Relaxed structures: Ru5Ir3AgCu

The amount of Pd in Ru5Ir3AgCu was varied, by putting it in place of one Ir atom (site 1 of 3) in cells of 30 and 20 atoms. In each cell the atoms and the lattice relaxed.

Ru5Ir3AgCu (P3m1), spin-polarized, relaxed in HSE06 (doubtful):
{"group": "P3m1", "cell": {"a": 2.697, "c": 22.062}, "sites": [["Ag", "1a", 0, 0, 0.4994], ["Cu", "1a", 0, 0, 0.7083], ["Ir", "1a", 0, 0, 0.0973], ["Ir", "1a", 0, 0, 0.2927], ["Ir", "1a", 0, 0, 0.9022], ["Ru", "1c", "2/3", "1/3", 0.1951], ["Ru", "1c", "2/3", "1/3", 0.3882], ["Ru", "1c", "2/3", "1/3", 0.6105], ["Ru", "1c", "2/3", "1/3", 0.8068], ["Ru", "1c", "2/3", "1/3", 0.9995]]}

Pd substituting for Ir (site 1 of 3) in Ru5Ir3AgCu (P3m1), 11.1% Pd, spin-polarized, relaxed in PBEsol:
{"group": "P31m", "cell": {"a": 4.672, "c": 21.877}, "sites": [["Ag", "1a", 0, 0, 0.5019], ["Ag", "2b", "1/3", "2/3", 0.5018], ["Cu", "1a", 0, 0, 0.7057], ["Cu", "2b", "1/3", "2/3", 0.7058], ["Ir", "1a", 0, 0, 0.2953], ["Ir", "1a", 0, 0, 0.8996], ["Ir", "2b", "1/3", "2/3", 0.0974], ["Ir", "2b", "1/3", "2/3", 0.2959], ["Ir", "2b", "1/3", "2/3", 0.899], ["Pd", "1a", 0, 0, 0.0974], ["Ru", "3c", 0, 0.6633, 0.1973], ["Ru", "3c", 0, 0.6636, 0.9974], ["Ru", "3c", 0, 0.6664, 0.611], ["Ru", "3c", 0, 0.6665, 0.392], ["Ru", "3c", 0, 0.6667, 0.8024]]}

Pd substituting for Ir (site 1 of 3) in Ru5Ir3AgCu (P3m1), 11.1% Pd, spin-polarized, relaxed in r2SCAN (doubtful):
{"group": "P31m", "cell": {"a": 4.696, "c": 22.036}, "sites": [["Ag", "1a", 0, 0, 0.4988], ["Ag", "2b", "1/3", "2/3", 0.4987], ["Cu", "1a", 0, 0, 0.2932], ["Cu", "2b", "1/3", "2/3", 0.2932], ["Ir", "1a", 0, 0, 0.0997], ["Ir", "1a", 0, 0, 0.7057], ["Ir", "2b", "1/3", "2/3", 0.1004], ["Ir", "2b", "1/3", "2/3", 0.7049], ["Ir", "2b", "1/3", "2/3", 0.9027], ["Pd", "1a", 0, 0, 0.9027], ["Ru", "3c", 0, 0.3333, 0.3887], ["Ru", "3c", 0, 0.3335, 0.1965], ["Ru", "3c", 0, 0.3337, 0.6094], ["Ru", "3c", 0, 0.3372, 0.0024], ["Ru", "3c", 0, 0.3374, 0.8031]]}

Pd substituting for Ir (site 1 of 3) in Ru5Ir3AgCu (P3m1), 16.7% Pd, spin-polarized, relaxed in PBEsol:
20
Lattice="2.6965 0 0 -1.3482 2.3352 0 0 0 43.8288" pbc="T T T"
Pd 0 0 2.134
Ru 1.348 0.778 4.369
Ir 0 0 6.497
Ru 1.348 0.778 8.612
Ag 0 0 11.016
Ru 1.348 0.778 13.405
Cu 0 0 15.48
Ru 1.348 0.778 17.599
Ir 0 0 19.718
Ru 1.348 0.778 21.88
Ir 0 0 24.049
Ru 1.348 0.778 26.216
Ir 0 0 28.383
Ru 1.348 0.778 30.493
Ag 0 0 32.897
Ru 1.348 0.778 35.287
Cu 0 0 37.361
Ru 1.348 0.778 39.477
Ir 0 0 41.603
Ru 1.348 0.778 43.726

Pd substituting for Ir (site 1 of 3) in Ru5Ir3AgCu (P3m1), 16.7% Pd, spin-polarized, relaxed in r2SCAN (doubtful):
20
Lattice="2.7104 0 0 -1.3552 2.3473 0 0 0 44.1524" pbc="T T T"
Pd 0 0 2.148
Ru 1.355 0.782 4.4
Ir 0 0 6.531
Ru 1.355 0.782 8.652
Ag 0 0 11.092
Ru 1.355 0.782 13.516
Cu 0 0 15.622
Ru 1.355 0.782 17.755
Ir 0 0 19.881
Ru 1.355 0.782 22.048
Ir 0 0 24.224
Ru 1.355 0.782 26.397
Ir 0 0 28.571
Ru 1.355 0.782 30.684
Ag 0 0 33.125
Ru 1.355 0.782 35.551
Cu 0 0 37.655
Ru 1.355 0.782 39.786
Ir 0 0 41.918
Ru 1.355 0.782 44.045
